Relaxed structures: Ti2NbMo5

The Nb and Ti atoms of Ti2NbMo5 were arranged in different patterns on the sites that they share. All patterns used one cell of 16 atoms with 6 of these sites, and the atoms and the lattice relaxed.

Ti2NbMo5 (P4/mmm), relaxed in PBEsol (Quantum ESPRESSO):
{"group": "P4/mmm", "cell": {"a": 6.276, "c": 6.279}, "sites": [["Mo", "1a", 0, 0, 0], ["Mo", "1d", 0.5, 0.5, 0.5], ["Mo", "8r", 0.2498, 0.2498, 0.2511], ["Nb", "2f", 0, 0.5, 0], ["Ti", "1b", 0, 0, 0.5], ["Ti", "1c", 0.5, 0.5, 0], ["Ti", "2e", 0, 0.5, 0.5]]}

Ti2NbMo5 (P42/mmc), relaxed in PBEsol (Quantum ESPRESSO):
{"group": "P4_2/mmc", "cell": {"a": 6.276, "c": 6.277}, "sites": [["Mo", "2c", 0, 0.5, 0], ["Mo", "8n", 0.2511, 0.2511, 0.25], ["Nb", "2a", 0, 0, 0], ["Ti", "2b", 0.5, 0.5, 0], ["Ti", "2d", 0, 0.5, 0.5]]}
